Relaxed structures from a DFT study of InGaZnO4 (R3m) with Sc on 6.25% of the In sites (7.7×10²⁰ cm⁻³); crystal with Ga and Zn in separate layers, periodic array of neutral dopants, at the undoped r2SCAN lattice

They can include metastable forms, forms that only their symmetry keeps from distorting, and reference structures, such as a clean host or a free molecule. Many lattices were held, and may come from another functional.

A doped cell at another concentration (9 Ga, 8 In, 36 O, 1 Sc and 9 Zn atoms), relaxed in r2SCAN on the undoped crystal's lattice:
63
Lattice="-4.966 8.6013 0 9.932 0 0 4.966 -0.9557 -8.5883" pbc="T T T"
O 4.966 0.953 -8.039
O 8.275 0.953 -8.04
O 11.587 0.959 -8.035
O 3.306 3.828 -8.041
O 6.621 3.825 -8.039
O 9.935 3.827 -8.041
O 1.655 6.693 -8.033
O 4.96 6.695 -8.04
O 8.282 6.695 -8.039
Ga 4.965 0.956 -6.065
Ga 8.276 0.956 -6.066
Ga 11.587 0.959 -6.061
O 3.312 1.915 -6.081
O 6.621 1.914 -6.078
O 9.929 1.915 -6.082
Ga 3.309 3.827 -6.066
Ga 6.621 3.826 -6.064
Ga 9.932 3.827 -6.066
O 1.655 4.781 -6.078
O 4.966 4.781 -6.082
O 8.276 4.781 -6.082
Ga 1.655 6.693 -6.066
Ga 4.964 6.694 -6.063
Ga 8.277 6.694 -6.062
O -0.001 7.649 -6.073
O 3.31 7.649 -6.073
O 6.62 7.647 -6.085
O 1.655 0.933 -4.112
O 4.963 0.958 -4.106
O 8.278 0.958 -4.106
O -0.003 3.825 -4.112
O 3.312 3.825 -4.111
O 6.621 3.829 -4.106
O -1.682 6.706 -4.111
O 1.655 6.693 -4.11
O 4.991 6.706 -4.111
Sc 6.62 7.649 -3.063
In 3.306 1.909 -3.044
In 6.621 1.913 -3.036
In 9.935 1.909 -3.045
In 1.655 4.78 -3.045
In 4.968 4.788 -3.042
In 8.273 4.788 -3.042
In -0.007 7.647 -3.045
In 3.316 7.647 -3.045
O 3.267 -0.022 -2.003
O 6.621 -0.001 -1.982
O 9.974 -0.022 -2.002
O 1.655 2.866 -1.986
O 4.964 2.871 -1.983
O 8.279 2.871 -1.982
O -0.003 5.738 -1.986
O 3.313 5.738 -1.986
O 6.621 5.787 -2.001
Zn 3.305 0 -0.034
Zn 6.621 0.002 -0.009
Zn 9.935 0 -0.033
Zn 1.655 2.868 -0.014
Zn 4.966 2.869 -0.012
Zn 8.276 2.869 -0.011
Zn -0.002 5.739 -0.013
Zn 3.311 5.739 -0.013
Zn 6.621 5.742 -0.031

A doped cell (16 Ga, 15 In, 64 O, 1 Sc and 16 Zn atoms), relaxed in r2SCAN on the undoped crystal's lattice:
112
Lattice="-6.6213 3.8228 8.5883 6.6213 3.8228 8.5883 0 7.6456 -8.5883" pbc="T T T"
O 0 7.646 -6.077
O -0.002 3.824 -4.109
O -1.681 6.705 -4.108
O 1.653 6.691 -4.109
O -3.311 9.527 -4.108
O -0.005 9.554 -4.106
O 3.311 9.557 -4.108
In -0.009 7.645 -3.042
O -0.004 5.737 -1.984
O -1.698 8.577 -1.998
O 1.65 8.6 -1.981
Zn -0.002 5.735 -0.012
Zn -1.66 8.599 -0.028
Zn 1.654 8.602 -0.011
O -1.659 4.781 0.55
O -0.004 7.648 0.55
O -4.966 10.508 0.55
O -1.655 10.508 0.55
O -0.001 1.911 0.553
O 1.654 4.779 0.553
O -3.311 7.646 0.556
O 3.311 7.647 0.553
O 1.655 10.513 0.556
O 4.966 10.513 0.556
Ga -0.001 1.911 2.525
O -1.655 2.867 2.511
O 1.654 2.867 2.51
Ga -1.657 4.779 2.524
Ga 1.654 4.779 2.525
O -3.311 5.734 2.511
O -0.001 5.735 2.507
O 3.311 5.735 2.51
Ga -3.311 7.646 2.523
Ga -0.001 7.647 2.524
Ga 3.311 7.647 2.525
O -4.966 8.601 2.511
O -1.655 8.601 2.511
O 1.655 8.601 2.511
O 4.966 8.601 2.511
Ga -4.966 10.511 2.524
Ga -1.655 10.511 2.524
Ga 1.655 10.513 2.53
Ga 4.966 10.513 2.53
O -3.311 11.467 2.507
O 0 11.468 2.511
O 3.311 11.468 2.51
O -4.966 4.776 4.479
O -1.655 4.776 4.479
O 1.655 4.779 4.48
O 4.966 4.779 4.48
O -3.311 7.646 4.479
O 0.002 7.647 4.479
O 3.311 7.651 4.482
O -1.653 10.514 4.479
O 1.681 10.528 4.48
O 0.005 13.377 4.482
In -1.66 2.86 5.547
In -3.311 5.733 5.547
In 0 5.734 5.549
In -4.967 8.602 5.547
In -1.654 8.602 5.547
In 1.659 8.609 5.547
In 4.962 8.609 5.547
In -3.311 11.468 5.549
In 0.009 11.468 5.547
Sc 3.311 11.468 5.532
In 1.654 2.866 5.55
In 3.311 5.736 5.55
O -3.311 3.818 6.605
O -0.004 3.819 6.607
O 3.311 3.823 6.609
O -4.966 6.69 6.607
O -1.656 6.69 6.607
O 1.657 6.695 6.607
O 4.965 6.695 6.607
O -3.311 9.557 6.607
O 0.004 9.56 6.605
O 3.311 9.607 6.591
O -1.65 12.422 6.607
O 1.698 12.399 6.591
Zn -3.311 3.82 8.577
Zn 0 3.821 8.577
Zn 3.311 3.823 8.58
Zn -4.966 6.69 8.577
Zn -1.655 6.69 8.577
Zn 1.657 6.691 8.577
Zn 4.964 6.691 8.577
Zn -3.311 9.558 8.577
Zn 0.002 9.558 8.577
Zn 3.311 9.562 8.56
Zn -1.654 12.425 8.577
Zn 1.66 12.421 8.56
O -3.311 5.733 9.141
O 0.001 5.734 9.141
O 3.311 5.735 9.144
O -1.654 8.602 9.141
O 1.659 8.603 9.138
O 0.004 11.471 9.138
Ga -3.311 5.733 11.113
Ga 0.001 5.734 11.113
Ga 3.311 5.734 11.118
O -1.654 6.689 11.099
O 1.655 6.69 11.099
Ga -1.654 8.602 11.113
Ga 1.657 8.602 11.112
O 0.001 9.558 11.095
Ga 0.001 11.47 11.112
In -1.654 6.689 14.138
In 1.66 6.683 14.135
In 0 9.557 14.137
O 0.004 7.642 15.195
Zn 0 7.644 17.165
